Monoclinic Ag2HgHfSTe3 from first principles

This crystal was modelled from Ag2HgSnSTe3 (Cm) by replacing Sn by Hf.

r2SCAN: meta-GGA DFT (our DFT code), gave the structure
HSE06: hybrid DFT (VASP), at the r2SCAN geometry
PBEsol: plane-wave DFT (our DFT code), relaxed for itself
PET-OMAD-S: machine-learned potential, relaxed for itself

Computing times, on virtual CPUs of a shared AMD EPYC server
Method | k-points | One run
r2SCAN (our DFT code) | 6×6×6 | 4.6 min on 1 CPU
PBEsol (our DFT code) | 6×6×6 | 2.2 min on 1 CPU
r2SCAN+rVV10 (VASP) | 6×6×6 | not given
r2SCANh (our DFT code) | 3×3×3 | 1.7 min on 2 CPUs
HSE06 (VASP) | 4×4×3 | not given
PET-OMAD-S | n/a | under 1 s on 1 CPU
One run is the wall time to compute the 8-atom cell from scratch, at fixed geometry with those k-points, plus any analysis of its bands, orbitals and charges, which differs between methods. Semilocal runs correct the energies, forces and stresses of r2SCANh (our DFT code) for a coarse k-mesh, and a single run's time leaves them out.

Spin-orbit coupling is left out of the properties listed below, though the crystal holds Hg and Te. The formation energy's elemental references include the S8 molecule.

Band gap (eV): r2SCAN gives 0.45, HSE06 gives 0.91, PBEsol gives 0.16
Formation energy (eV/atom): r2SCAN gives −0.436, PBEsol gives −0.294, PET-OMAD-S gives −0.290
Volume per atom (Å³): r2SCAN gives 31.20, PBEsol gives 29.66, PET-OMAD-S gives 30.03
Bulk modulus (GPa): PBEsol gives 32, PET-OMAD-S gives 42
Harmonic-mean electron mass (m_e): r2SCAN gives 0.354
Harmonic-mean hole mass (m_e): r2SCAN gives 0.51
Shear modulus (GPa): PBEsol gives 9, PET-OMAD-S gives 9

In r2SCAN the gap is indirect; the conduction edge is mainly Hf d and Hg s.

At 0 K, r2SCAN finds no imaginary vibration at the zone centre.

The crystal is monoclinic, Cm (No. 8), with a = 8.872 Å, b = 8.976 Å, c = 7.590 Å, β = 124.3°. Its sites are S 2a (0.870, 0, 0.750); Ag 4b (0.018, 0.218, 0.999); Hf 2a (0.003, 0, 0.554); Te 2a (0.381, 0, 0.805), 4b (0.393, 0.266, 0.273); Hg 2a (0.467, 0, 0.503). Hf has 1 S at 2.36 and 3 Te at 2.76 to 2.77 Å; Ag has 1 S at 2.51 and 3 Te at 2.79 to 2.86 Å; Hg has 3 Te at 2.79 to 2.81 Å.